Relaxed structures: Ba2MgAu4Ge3

One point defect at a time was put into Ba2MgAu4Ge3: Au-on-Ge antisite (4-fold site); Mg-on-Au antisite (site 3 of 3); Mg interstitial. The perfect cell has 30 atoms. Its lattice was held, and the atoms relaxed.

Ba2MgAu4Ge3 (P-4m2), relaxed in r2SCAN:
{"group": "P-4m2", "cell": {"a": 4.611, "c": 10.866}, "sites": [["Au", "1c", 0.5, 0.5, 0.5], ["Au", "1d", 0, 0, 0.5], ["Au", "2g", 0, 0.5, 0.1301], ["Ba", "2g", 0, 0.5, 0.7415], ["Ge", "1b", 0.5, 0.5, 0], ["Ge", "2g", 0, 0.5, 0.3743], ["Mg", "1a", 0, 0, 0]]}

Ba2MgAu4Ge3 (P-4m2), relaxed in PBEsol:
{"group": "P-4m2", "cell": {"a": 4.572, "c": 10.737}, "sites": [["Au", "1c", 0.5, 0.5, 0.5], ["Au", "1d", 0, 0, 0.5], ["Au", "2g", 0, 0.5, 0.1312], ["Ba", "2g", 0, 0.5, 0.7422], ["Ge", "1b", 0.5, 0.5, 0], ["Ge", "2g", 0, 0.5, 0.3741], ["Mg", "1a", 0, 0, 0]]}

A neutral Au-on-Ge antisite (4-fold site) in Ba2MgAu4Ge3 (P-4m2), 30-atom cell, relaxed in r2SCAN:
{"group": "C222", "cell": {"a": 6.521, "b": 19.563, "c": 10.866}, "sites": [["Au", "2b", 0, 0.5, 0], ["Au", "2c", 0, 0.5, 0.5], ["Au", "2d", 0, 0, 0.5], ["Au", "4h", 0, 0.1675, 0.5], ["Au", "4h", 0, 0.3319, 0.5], ["Au", "4k", 0.25, 0.25, 0.1269], ["Au", "8l", 0.23, 0.0887, 0.8614], ["Ba", "4k", 0.25, 0.25, 0.7417], ["Ba", "8l", 0.2447, 0.4176, 0.2595], ["Ge", "4g", 0, 0.1695, 0], ["Ge", "4k", 0.25, 0.25, 0.3719], ["Ge", "8l", 0.2491, 0.0835, 0.6222], ["Mg", "2a", 0, 0, 0], ["Mg", "4g", 0, 0.3394, 0]]}

A neutral Au-on-Ge antisite (4-fold site) in Ba2MgAu4Ge3 (P-4m2), 30-atom cell, relaxed in PBEsol:
{"group": "C222", "cell": {"a": 6.466, "b": 19.397, "c": 10.737}, "sites": [["Au", "2b", 0, 0.5, 0], ["Au", "2c", 0, 0.5, 0.5], ["Au", "2d", 0, 0, 0.5], ["Au", "4h", 0, 0.1685, 0.5], ["Au", "4h", 0, 0.331, 0.5], ["Au", "4k", 0.25, 0.25, 0.1263], ["Au", "8l", 0.2303, 0.0881, 0.8601], ["Ba", "4k", 0.25, 0.25, 0.744], ["Ba", "8l", 0.2447, 0.4178, 0.2592], ["Ge", "4g", 0, 0.1689, 0], ["Ge", "4k", 0.25, 0.25, 0.3699], ["Ge", "8l", 0.2492, 0.0841, 0.6213], ["Mg", "2a", 0, 0, 0], ["Mg", "4g", 0, 0.3404, 0]]}

A neutral Mg-on-Au antisite (site 3 of 3) in Ba2MgAu4Ge3 (P-4m2), 30-atom cell, relaxed in r2SCAN:
30
Lattice="4.611 4.611 0 -9.222 4.611 0 0 0 10.8655" pbc="T T T"
Ge -2.396 2.343 0.038
Ge -6.826 6.879 0.038
Ge -2.305 6.916 0.005
Mg -0.027 4.901 0.09
Mg -4.584 8.932 0.09
Au -6.897 4.59 1.448
Au -2.325 4.632 1.448
Au 2.305 4.611 1.412
Ba 0 2.305 2.758
Ba -4.605 2.339 2.874
Ba -4.617 6.883 2.874
Ge 2.305 4.611 4.047
Ge -6.933 4.619 4.074
Ge -2.289 4.603 4.074
Au -0.019 0.019 5.409
Au -2.258 2.299 5.422
Au 2.258 2.312 5.422
Au -4.611 4.611 5.44
Au 0.019 4.592 5.409
Au -2.305 6.916 5.425
Ge -4.59 2.297 6.737
Ge -4.632 6.925 6.737
Ge 0 2.305 6.794
Ba -6.914 4.571 8.025
Ba -2.308 4.651 8.025
Ba 2.305 4.611 8.055
Au -4.612 2.366 9.34
Au -4.61 6.856 9.34
Mg 0 2.305 9.545
Mg -4.611 4.611 10.86

A neutral Mg-on-Au antisite (site 3 of 3) in Ba2MgAu4Ge3 (P-4m2), 30-atom cell, relaxed in PBEsol:
30
Lattice="4.5718 4.5718 0 -9.1436 4.5718 0 0 0 10.7371" pbc="T T T"
Ge -2.358 2.311 0.037
Ge -6.786 6.832 0.037
Ge -2.286 6.858 0.008
Mg -0.023 4.782 0.088
Mg -4.549 8.934 0.088
Au -6.838 4.559 1.441
Au -2.306 4.584 1.441
Au 2.286 4.572 1.407
Ba 0 2.286 2.748
Ba -4.576 2.317 2.809
Ba -4.567 6.827 2.809
Ge -6.872 4.581 4.031
Ge -2.272 4.563 4.031
Ge 2.286 4.572 3.99
Au 0.022 4.585 5.348
Au 4.55 4.558 5.348
Au -2.286 2.269 5.355
Au 2.286 2.302 5.355
Au -4.572 4.572 5.369
Au -2.286 6.858 5.364
Ge 0 2.286 6.645
Ge -4.569 2.287 6.688
Ge -4.575 6.857 6.688
Ba -6.849 4.539 7.944
Ba -2.295 4.605 7.944
Ba 2.286 4.572 7.961
Au -4.576 2.324 9.261
Au -4.568 6.82 9.261
Mg 0 2.286 9.35
Mg -4.572 4.572 10.735

A neutral Mg interstitial in Ba2MgAu4Ge3 (P-4m2), 30-atom cell, relaxed in r2SCAN:
31
Lattice="4.611 4.611 0 -9.222 4.611 0 0 0 10.8655" pbc="T T T"
Ge 2.275 2.319 0.006
Au -6.937 4.593 1.252
Au -2.336 4.625 1.326
Au 2.265 4.657 1.252
Ba -0.046 2.317 2.618
Ba -4.627 6.933 2.618
Ba -0.031 6.93 2.67
Ge -7.002 4.572 3.865
Ge -2.336 4.625 3.901
Ge 2.33 4.678 3.865
Au -2.438 2.377 5.096
Au -2.235 6.873 5.096
Mg 2.275 2.319 5.331
Au 0.11 4.443 5.275
Au 4.58 4.625 5.341
Au -4.782 4.807 5.275
Ge -0.031 6.93 6.485
Ge 0.005 2.347 6.774
Ge -4.678 6.902 6.774
Ba -2.336 4.625 7.808
Ba -6.938 4.112 7.865
Ba 2.265 5.137 7.865
Au 2.275 2.319 8.243
Au -0.031 6.93 9.237
Au -0.185 2.397 9.496
Au -4.488 6.853 9.496
Mg -4.613 4.522 10.747
Mg 4.58 4.625 10.742
Mg -0.059 4.728 10.747
Ge -2.397 2.383 10.797
Ge -2.275 6.866 10.797

A neutral Mg interstitial in Ba2MgAu4Ge3 (P-4m2), 30-atom cell, relaxed in PBEsol:
31
Lattice="4.5718 4.5718 0 -9.1436 4.5718 0 0 0 10.7371" pbc="T T T"
Ge 2.255 2.3 0.025
Au -6.887 4.543 1.262
Au -2.317 4.586 1.288
Au 2.254 4.628 1.262
Ba -0.036 2.296 2.568
Ba -4.597 6.875 2.568
Ba -0.031 6.872 2.664
Ge -6.932 4.517 3.837
Ge -2.317 4.586 3.827
Ge 2.299 4.655 3.837
Au -2.317 2.377 5.074
Au -2.316 6.794 5.074
Au 0.057 4.423 5.195
Au -4.69 4.749 5.195
Mg 2.255 2.3 5.269
Au 4.541 4.586 5.286
Ge -0.031 6.872 6.362
Ge -0.02 2.323 6.699
Ge -4.613 6.848 6.699
Ba -6.857 4.086 7.766
Ba -2.317 4.586 7.754
Ba 2.224 5.085 7.766
Au 2.255 2.3 8.16
Au -0.031 6.872 9.08
Au -0.201 2.38 9.37
Au -4.432 6.791 9.37
Mg -4.599 4.474 10.621
Mg 4.541 4.586 10.596
Mg -0.034 4.697 10.621
Ge -2.395 2.355 10.667
Ge -2.238 6.816 10.667
